Trigonal Pb2SSe from first principles

This crystal was derived from Cd2SSe (P3m1; itself made from CdSe by substitution) by replacing Cd by Pb.

VASP relaxed the cell in PBEsol, with PBE PAW potentials (S, Se, Pb_d), a 450 eV cutoff, Gaussian smearing of 0.02 eV. That geometry also served for the hybrid HSE06 (VASP) and GLLB-SC (GPAW). A copy was also relaxed with the machine-learned potential SevenNet-l3i5.

Computing times, on virtual CPUs of a shared server
Method | k-points | One run
PBEsol (VASP) | 7×7×2 | not given
GLLB-SC (GPAW) | 7×7×2 | 95 s on 2 CPUs
HSE06 (VASP) | 4×4×1 | not given
SevenNet-l3i5 | n/a | under 1 s on 1 CPU
One run is the wall time to compute the 8-atom cell from scratch, at fixed geometry with those k-points, plus any analysis of its bands, orbitals and charges, which differs between methods.

The cell's proportions changed by 36% as it relaxed. A machine-learned potential finds that this structure, once disturbed, distorts and gains at least 73 meV per atom. The HSE06 k-mesh misses a band edge, which was reached by a step of 0.39 eV along the PBEsol bands. Spin-orbit coupling is left out of the properties listed below, though the crystal holds Pb. The formation energy's elemental references include the S8 molecule.

The crystal is trigonal, P-3m1 (No. 164), with a = 5.040 Å, c = 12.075 Å. Its sites are S 2d (1/3, 2/3, 0.3771); Se 2d (2/3, 1/3, 0.1262); Pb 2d (2/3, 1/3, 0.3798), 2d (1/3, 2/3, 0.1309).

Band gap (eV): PBEsol gives 1.10, HSE06 gives 1.74, GLLB-SC gives 2.17
Formation energy (eV/atom): PBEsol gives −0.416, SevenNet-l3i5 gives −0.466
Volume per atom (Å³): PBEsol gives 33.20, SevenNet-l3i5 gives 35.22
Harmonic-mean electron mass (m_e): PBEsol gives 0.234, GLLB-SC gives 0.293
Harmonic-mean hole mass (m_e): PBEsol gives 0.26, GLLB-SC gives 0.32

In PBEsol the gap is direct; the valence edge is mainly Se p and Pb s; the conduction edge is mainly Pb p.

A sample of this composition has been made, with a cell that fits Fm-3m (Safrani et al., 2015).

At 0 K, SevenNet-l3i5 finds almost no stiffness against one strain.